Relaxed structures: Fe2O3

The amount of P in Fe2O3 was varied, by putting it in place of one O atom in cells of 20 and 10 atoms. In each cell the atoms and the lattice relaxed.

P substituting for O in Fe2O3 (R-3c), 8.33% P, spin-polarized, relaxed in r2SCAN (VASP):
{"group": "C2", "cell": {"a": 8.824, "b": 5.081, "c": 9.559, "beta": 102.64}, "sites": [["Fe", "4c", 0.0403, 0.6259, 0.6524], ["Fe", "4c", 0.0896, 0.127, 0.1692], ["Fe", "4c", 0.1874, 0.1281, 0.5916], ["Fe", "4c", 0.2195, 0.6158, 0.1094], ["O", "2b", 0, 0.9336, 0.5], ["O", "4c", 0.0753, 0.2833, 0.75], ["O", "4c", 0.1178, 0.768, 0.2521], ["O", "4c", 0.1548, 0.4766, 0.5022], ["O", "4c", 0.1746, 0.9527, 0.0167], ["O", "4c", 0.2237, 0.8323, 0.7508], ["P", "2a", 0, 0.4469, 0]]}

P substituting for O in Fe2O3 (R-3c), 8.33% P, spin-polarized, relaxed in PBEsol (VASP) (doubtful):
{"group": "C2", "cell": {"a": 8.428, "b": 4.738, "c": 9.417, "beta": 102.64}, "sites": [["Fe", "4c", 0.0362, 0.6243, 0.6339], ["Fe", "4c", 0.0781, 0.1273, 0.1612], ["Fe", "4c", 0.19, 0.1238, 0.6024], ["Fe", "4c", 0.2173, 0.6236, 0.1191], ["O", "2b", 0, 0.9422, 0.5], ["O", "4c", 0.0744, 0.2857, 0.7395], ["O", "4c", 0.1176, 0.7748, 0.2713], ["O", "4c", 0.1564, 0.4662, 0.4966], ["O", "4c", 0.1687, 0.9614, 0.0108], ["O", "4c", 0.224, 0.8126, 0.7368], ["P", "2a", 0, 0.4584, 0]]}

P substituting for O in Fe2O3 (R-3c), 16.7% P, spin-polarized, relaxed in r2SCAN (VASP):
10
Lattice="-5.0516 0.0548 0.3275 2.5732 -4.3474 -0.3275 -0.2755 -2.7027 4.5946" pbc="T T T"
Fe -2.477 -1.407 0.22
P -0.895 -4.308 1.067
O -3.416 -2.796 1.19
O -0.899 -1.388 1.271
Fe -2.644 -4.173 2.241
Fe -0.281 -2.685 2.535
O 0.797 -4.187 3.185
O -1.912 -5.485 3.544
O -1.97 -2.88 3.528
Fe -0.072 -5.667 4.194

P substituting for O in Fe2O3 (R-3c), 16.7% P, spin-polarized, relaxed in PBEsol (VASP):
10
Lattice="-5.0064 0.0788 0.3517 2.5715 -4.2963 -0.3517 -0.2822 -2.6487 4.5848" pbc="T T T"
Fe -2.467 -1.37 0.225
P -0.863 -4.222 1.058
O -3.344 -2.75 1.187
O -0.919 -1.339 1.281
Fe -2.597 -4.106 2.243
Fe -0.274 -2.645 2.503
O 0.78 -4.119 3.163
O -1.877 -5.396 3.538
O -1.951 -2.812 3.527
Fe -0.073 -5.572 4.198
